Relaxed structures: TaCu3Al2

In TaCu3Al2, every Cu atom was replaced by Ag or Ir. Each began in the structure of TaCu3Al2, and the atoms and the lattice relaxed within its symmetry.

TaCu3Al2 (P63/mmc), relaxed in SOGGA11 (VASP):
{"group": "P6_3/mmc", "cell": {"a": 4.214, "c": 11.43}, "sites": [["Al", "4f", "1/3", "2/3", 0.6015], ["Cu", "2a", 0, 0, 0], ["Cu", "4f", "1/3", "2/3", 0.1375], ["Ta", "2b", 0, 0, 0.25]]}

TaCu3Al2 (P63/mmc), relaxed in r2SCAN+rVV10+SOC (our DFT code):
{"group": "P6_3/mmc", "cell": {"a": 4.103, "c": 11.098}, "sites": [["Al", "4f", "1/3", "2/3", 0.5971], ["Cu", "2a", 0, 0, 0], ["Cu", "4f", "1/3", "2/3", 0.1378], ["Ta", "2b", 0, 0, 0.25]]}

TaAg3Al2 (P63/mmc), relaxed in PBEsol (our DFT code):
{"group": "P6_3/mmc", "cell": {"a": 4.4, "c": 11.77}, "sites": [["Ag", "2a", 0, 0, 0], ["Ag", "4f", "1/3", "2/3", 0.1268], ["Al", "4f", "1/3", "2/3", 0.6268], ["Ta", "2b", 0, 0, 0.25]]}

TaAg3Al2 (P63/mmc), relaxed in SOGGA11 (VASP):
{"group": "P6_3/mmc", "cell": {"a": 4.468, "c": 12.3}, "sites": [["Ag", "2a", 0, 0, 0], ["Ag", "4f", "1/3", "2/3", 0.1269], ["Al", "4f", "1/3", "2/3", 0.6344], ["Ta", "2b", 0, 0, 0.25]]}

TaAg3Al2 (P63/mmc), relaxed in r2SCAN+rVV10+SOC (our DFT code):
{"group": "P6_3/mmc", "cell": {"a": 4.403, "c": 11.863}, "sites": [["Ag", "2a", 0, 0, 0], ["Ag", "4f", "1/3", "2/3", 0.1236], ["Al", "4f", "1/3", "2/3", 0.6313], ["Ta", "2b", 0, 0, 0.25]]}

TaAg3Al2 (P63/mmc), relaxed in HSE06 (our DFT code):
{"group": "P6_3/mmc", "cell": {"a": 4.423, "c": 12.049}, "sites": [["Ag", "2a", 0, 0, 0], ["Ag", "4f", "1/3", "2/3", 0.1251], ["Al", "4f", "1/3", "2/3", 0.6337], ["Ta", "2b", 0, 0, 0.25]]}

TaIr3Al2 (P63/mmc), relaxed in PBEsol (our DFT code):
{"group": "P6_3/mmc", "cell": {"a": 4.164, "c": 11.82}, "sites": [["Al", "4f", "1/3", "2/3", 0.5804], ["Ir", "2a", 0, 0, 0], ["Ir", "4f", "1/3", "2/3", 0.1401], ["Ta", "2b", 0, 0, 0.25]]}

TaIr3Al2 (P63/mmc), relaxed in SOGGA11 (VASP):
{"group": "P6_3/mmc", "cell": {"a": 4.183, "c": 12.03}, "sites": [["Al", "4f", "1/3", "2/3", 0.5781], ["Ir", "2a", 0, 0, 0], ["Ir", "4f", "1/3", "2/3", 0.1406], ["Ta", "2b", 0, 0, 0.25]]}

TaIr3Al2 (P63/mmc), relaxed in r2SCAN+rVV10+SOC (our DFT code):
{"group": "P6_3/mmc", "cell": {"a": 4.159, "c": 11.864}, "sites": [["Al", "4f", "1/3", "2/3", 0.579], ["Ir", "2a", 0, 0, 0], ["Ir", "4f", "1/3", "2/3", 0.1403], ["Ta", "2b", 0, 0, 0.25]]}

TaIr3Al2 (P63/mmc), relaxed in HSE06 (our DFT code):
{"group": "P6_3/mmc", "cell": {"a": 4.157, "c": 11.864}, "sites": [["Al", "4f", "1/3", "2/3", 0.5788], ["Ir", "2a", 0, 0, 0], ["Ir", "4f", "1/3", "2/3", 0.1401], ["Ta", "2b", 0, 0, 0.25]]}

TaAg3Al2 (P63/mmc), held on the lattice of TaCu3Al2, relaxed in r2SCAN (our DFT code):
{"group": "P6_3/mmc", "cell": {"a": 4.114, "c": 11.136}, "sites": [["Ag", "2a", 0, 0, 0], ["Ag", "4f", "1/3", "2/3", 0.1178], ["Al", "4f", "1/3", "2/3", 0.6271], ["Ta", "2b", 0, 0, 0.25]]}

TaAg3Al2 (P63/mmc), held on the lattice of TaCu3Al2, relaxed in PBEsol (our DFT code):
{"group": "P6_3/mmc", "cell": {"a": 4.107, "c": 11.088}, "sites": [["Ag", "2a", 0, 0, 0], ["Ag", "4f", "1/3", "2/3", 0.1208], ["Al", "4f", "1/3", "2/3", 0.624], ["Ta", "2b", 0, 0, 0.25]]}

TaAg3Al2 (P63/mmc), held on the lattice of TaCu3Al2, relaxed in SOGGA11 (VASP):
{"group": "P6_3/mmc", "cell": {"a": 4.214, "c": 11.43}, "sites": [["Ag", "2a", 0, 0, 0], ["Ag", "4f", "1/3", "2/3", 0.1217], ["Al", "4f", "1/3", "2/3", 0.6259], ["Ta", "2b", 0, 0, 0.25]]}

TaAg3Al2 (P63/mmc), held on the lattice of TaCu3Al2, relaxed in r2SCAN+rVV10+SOC (our DFT code):
{"group": "P6_3/mmc", "cell": {"a": 4.103, "c": 11.098}, "sites": [["Ag", "2a", 0, 0, 0], ["Ag", "4f", "1/3", "2/3", 0.118], ["Al", "4f", "1/3", "2/3", 0.6266], ["Ta", "2b", 0, 0, 0.25]]}

TaAg3Al2 (P63/mmc), held on the lattice of TaCu3Al2, relaxed in HSE06 (our DFT code):
{"group": "P6_3/mmc", "cell": {"a": 4.14, "c": 11.192}, "sites": [["Ag", "2a", 0, 0, 0], ["Ag", "4f", "1/3", "2/3", 0.1195], ["Al", "4f", "1/3", "2/3", 0.6269], ["Ta", "2b", 0, 0, 0.25]]}
